Relaxed structures: HfIr2Zn

Films of HfIr2Zn with (110) faces were cut to different thicknesses. Each has the bulk's composition, and bare surfaces. The in-plane lattice was held at the bulk's, and all atoms relaxed.

The (110) surface of HfIr2Zn (Fm-3m), 4.4 Å film, relaxed in r2SCAN:
8
Lattice="4.4333 0 0 0 6.2697 0 0 0 15.2067" pbc="T T F"
Zn 2.217 0 6.402
Hf 2.217 3.135 6.422
Ir 0 1.412 6.631
Ir 0 4.858 6.631
Ir 2.217 1.723 8.576
Ir 2.217 4.547 8.576
Hf 0 0 8.785
Zn 0 3.135 8.805

The (110) surface of HfIr2Zn (Fm-3m), 4.4 Å film, relaxed in PBEsol:
8
Lattice="4.4134 0 0 0 6.2415 0 0 0 15.2067" pbc="T T F"
Zn 2.207 0 6.401
Hf 2.207 3.121 6.409
Ir 0 1.403 6.646
Ir 0 4.839 6.646
Ir 2.207 1.718 8.561
Ir 2.207 4.524 8.561
Hf 0 0 8.798
Zn 0 3.121 8.806

The (110) surface of HfIr2Zn (Fm-3m), 6.6 Å film, relaxed in r2SCAN:
12
Lattice="4.4333 0 0 0 6.2697 0 0 0 17.4134" pbc="T T F"
Zn 2.217 0 6.213
Hf 2.217 3.135 6.521
Ir 0 1.479 6.587
Ir 0 4.791 6.587
Hf 0 0 8.707
Ir 2.217 1.594 8.707
Zn 0 3.135 8.707
Ir 2.217 4.676 8.707
Ir 0 1.479 10.826
Ir 0 4.791 10.826
Hf 2.217 3.135 10.892
Zn 2.217 0 11.2

The (110) surface of HfIr2Zn (Fm-3m), 6.6 Å film, relaxed in PBEsol:
12
Lattice="4.4134 0 0 0 6.2415 0 0 0 17.4134" pbc="T T F"
Zn 2.207 0 6.243
Hf 2.207 3.121 6.52
Ir 0 1.474 6.599
Ir 0 4.767 6.599
Hf 0 0 8.707
Ir 2.207 1.591 8.707
Zn 0 3.121 8.707
Ir 2.207 4.65 8.707
Ir 0 1.474 10.815
Ir 0 4.767 10.815
Hf 2.207 3.121 10.893
Zn 2.207 0 11.17

The (110) surface of HfIr2Zn (Fm-3m), 8.8 Å film, relaxed in r2SCAN:
16
Lattice="4.4333 0 0 0 6.2697 0 0 0 19.62" pbc="T T F"
Zn 2.217 0 6.19
Hf 2.217 3.135 6.44
Ir 0 1.421 6.601
Ir 0 4.848 6.601
Ir 2.217 1.577 8.621
Zn 0 3.135 8.639
Ir 2.217 4.693 8.621
Hf 0 0 8.796
Hf 2.217 3.135 10.825
Zn 2.217 0 10.981
Ir 0 1.558 10.999
Ir 0 4.711 10.999
Ir 2.217 1.713 13.019
Ir 2.217 4.556 13.019
Hf 0 0 13.18
Zn 0 3.135 13.43

The (110) surface of HfIr2Zn (Fm-3m), 8.8 Å film, relaxed in PBEsol:
16
Lattice="4.4134 0 0 0 6.2415 0 0 0 19.62" pbc="T T F"
Zn 2.207 0 6.211
Hf 2.207 3.121 6.439
Ir 0 1.413 6.622
Ir 0 4.828 6.622
Ir 2.207 1.57 8.612
Ir 2.207 4.671 8.612
Zn 0 3.121 8.656
Hf 0 0 8.815
Hf 2.207 3.121 10.805
Zn 2.207 0 10.964
Ir 0 1.551 11.008
Ir 0 4.691 11.008
Ir 2.207 1.707 12.998
Ir 2.207 4.534 12.998
Hf 0 0 13.181
Zn 0 3.121 13.41

The (110) surface of HfIr2Zn (Fm-3m), 11.0 Å film, relaxed in r2SCAN:
20
Lattice="4.4333 0 0 0 6.2697 0 0 0 21.8267" pbc="T T F"
Zn 2.217 0 6.188
Hf 2.217 3.135 6.468
Ir 0 1.427 6.581
Ir 0 4.843 6.581
Zn 0 3.135 8.612
Hf 0 0 8.737
Ir 2.217 1.589 8.673
Ir 2.217 4.68 8.673
Zn 2.217 0 10.913
Ir 0 1.598 10.913
Hf 2.217 3.135 10.913
Ir 0 4.672 10.913
Hf 0 0 13.09
Ir 2.217 1.589 13.154
Zn 0 3.135 13.215
Ir 2.217 4.68 13.154
Ir 0 1.427 15.246
Ir 0 4.843 15.246
Hf 2.217 3.135 15.359
Zn 2.217 0 15.639

The (110) surface of HfIr2Zn (Fm-3m), 11.0 Å film, relaxed in PBEsol:
20
Lattice="4.4134 0 0 0 6.2415 0 0 0 21.8267" pbc="T T F"
Zn 2.207 0 6.223
Hf 2.207 3.121 6.477
Ir 0 1.421 6.604
Ir 0 4.821 6.604
Zn 0 3.121 8.628
Ir 2.207 1.584 8.677
Ir 2.207 4.657 8.677
Hf 0 0 8.754
Zn 2.207 0 10.913
Ir 0 1.593 10.913
Hf 2.207 3.121 10.913
Ir 0 4.648 10.913
Hf 0 0 13.073
Ir 2.207 1.584 13.15
Zn 0 3.121 13.199
Ir 2.207 4.657 13.15
Ir 0 1.421 15.223
Ir 0 4.821 15.223
Hf 2.207 3.121 15.349
Zn 2.207 0 15.604
